Computed properties of B4NP2Sb (Pm)

B4NP2Sb was derived from Ga4NP2Sb (Pm; itself made from GaP by substitution) by replacing Ga by B.

How was it computed?
The geometry is from r2SCAN (VASP, 520 eV cutoff) under symmetry constraints.

Computing times, on virtual CPUs of a shared Intel Xeon server
Method | k-points | One run
r2SCAN (VASP) | 8×12×7 | 3.1 min on 2 CPUs
HSE06 (VASP) | 6×10×6 | 11 min on 16 CPUs
One run is the wall time to compute the 8-atom cell from scratch, at fixed geometry with those k-points, plus any analysis of its bands, orbitals and charges, which differs between methods. HSE06 (VASP) takes its exact exchange from every second k-point along each axis.

A machine-learned potential finds that this structure, once disturbed, distorts and gains at least 115 meV per atom. The formation energy's elemental references include orthorhombic P. The density of states is a broadened average over interpolated bands, and can be 20% or more from the value at the Fermi level itself.

Where are the atoms?
The crystal is monoclinic (Pm). Its primitive cell in fractional coordinates:
a, b, c = 5.557, 3.201, 5.602 Å; α, β, γ = 90°, 109.76°, 90°
N 0.6241 0 0.8671
P 0.1319 0 0.3838
P 0.1199 0.5 0.864
B 0.9732 0 0.9856
B 0.507 0.5 0.9583
B 0.4998 0 0.5629
B 0.0237 0.5 0.5054
Sb 0.6205 0.5 0.3729

What is known of its stability?
In r2SCAN it is unstable against its elements.

What does the calculation predict?
Property | r2SCAN
Formation energy (eV/atom) | 0.130
Volume per atom (Å³) | 11.72
Density of states at E_F (states/eV per atom) | 0.06

It has no band gap in r2SCAN. It has none in HSE06 either. The machine-learned potential PET-MAD-S 1.6 has no result, as it relaxes the crystal to another structure.